Relaxed structures: BiSbTe3

In a sheet of BiSbTe3, every Bi atom was replaced by Sc, Ga or In. Each began in the structure of BiSbTe3, and the atoms and the in-plane lattice relaxed within its symmetry.

A sheet of BiSbTe3, relaxed in PBEsol (SIESTA):
10
Lattice="4.3163 0 0 0 7.487 0 0 0 20.4377" pbc="T T F"
Te 0 2.423 6.503
Te 2.158 6.321 6.457
Sb 2.158 1.24 8.231
Bi 0 4.998 8.182
Te 0 0 10.219
Te 2.158 3.744 10.219
Sb 2.158 6.247 12.207
Bi 0 2.489 12.256
Te 0 5.064 13.934
Te 2.158 1.166 13.98

A sheet of ScSbTe3, relaxed in PBE (GPAW):
10
Lattice="4.2046 0 0 0 7.3475 0 0 0 20.1891" pbc="T T F"
Te 0 2.64 6.471
Te 2.102 6.015 6.601
Sb 2.102 1.226 7.989
Sc 0 4.952 8.292
Te 0 0 10.095
Te 2.102 3.674 10.095
Sc 0 2.395 11.897
Sb 2.102 6.121 12.2
Te 2.102 1.333 13.588
Te 0 4.707 13.718

A sheet of ScSbTe3, relaxed in PBEsol (SIESTA):
10
Lattice="4.1562 0 0 0 7.2677 0 0 0 20.1891" pbc="T T F"
Te 0 2.628 6.468
Te 2.078 5.935 6.606
Sb 2.078 1.216 8.007
Sc 0 4.894 8.301
Te 0 0 10.095
Te 2.078 3.634 10.095
Sc 0 2.374 11.888
Sb 2.078 6.052 12.182
Te 2.078 1.333 13.583
Te 0 4.639 13.722

A sheet of GaSbTe3, unstable to distortion according to a learned potential, relaxed in PBE (GPAW):
10
Lattice="4.0978 0 0 0 7.2711 0 0 0 20.0395" pbc="T T F"
Te 0 2.564 6.385
Te 2.049 5.888 6.571
Sb 2.049 1.194 7.997
Ga 0 4.832 8.141
Te 0 0 10.02
Te 2.049 3.636 10.02
Ga 0 2.439 11.899
Sb 2.049 6.077 12.043
Te 2.049 1.383 13.469
Te 0 4.707 13.654

A sheet of GaSbTe3, unstable to distortion according to a learned potential, relaxed in PBEsol (SIESTA):
10
Lattice="4.0778 0 0 0 7.2095 0 0 0 20.0395" pbc="T T F"
Te 0 2.577 6.397
Te 2.039 5.84 6.58
Sb 2.039 1.2 8.01
Ga 0 4.806 8.16
Te 0 0 10.02
Te 2.039 3.605 10.02
Ga 0 2.403 11.879
Sb 2.039 6.009 12.029
Te 2.039 1.369 13.459
Te 0 4.633 13.643

A sheet of InSbTe3, relaxed in PBE (GPAW):
10
Lattice="4.2724 0 0 0 7.4048 0 0 0 20.255" pbc="T T F"
Te 0 2.484 6.483
Te 2.136 6.14 6.536
Sb 2.136 1.212 8.121
In 0 4.941 8.147
Te 0 0 10.127
Te 2.136 3.702 10.127
In 0 2.464 12.108
Sb 2.136 6.193 12.134
Te 2.136 1.265 13.719
Te 0 4.921 13.772

A sheet of InSbTe3, relaxed in PBEsol (SIESTA):
10
Lattice="4.2249 0 0 0 7.3307 0 0 0 20.255" pbc="T T F"
Te 0 2.483 6.479
Te 2.112 6.06 6.546
Sb 2.112 1.204 8.127
In 0 4.893 8.176
Te 0 0 10.127
Te 2.112 3.665 10.127
In 0 2.438 12.079
Sb 2.112 6.126 12.128
Te 2.112 1.27 13.709
Te 0 4.847 13.776

A sheet of InSbTe3, held on the lattice of BiSbTe3, relaxed in PBE (GPAW):
10
Lattice="4.3589 0 0 0 7.5686 0 0 0 20.4377" pbc="T T F"
Te 0 2.542 6.656
Te 2.179 6.291 6.699
Sb 2.179 1.247 8.262
In 0 5.058 8.255
Te 0 0 10.219
Te 2.179 3.784 10.219
In 0 2.511 12.182
Sb 2.179 6.321 12.176
Te 2.179 1.278 13.739
Te 0 5.026 13.781

A sheet of InSbTe3, held on the lattice of BiSbTe3, relaxed in PBEsol (SIESTA):
10
Lattice="4.312 0 0 0 7.4871 0 0 0 20.4377" pbc="T T F"
Te 0 2.54 6.653
Te 2.156 6.203 6.709
Sb 2.156 1.236 8.265
In 0 5.005 8.287
Te 0 0 10.219
Te 2.156 3.744 10.219
In 0 2.482 12.151
Sb 2.156 6.251 12.172
Te 2.156 1.284 13.729
Te 0 4.947 13.785
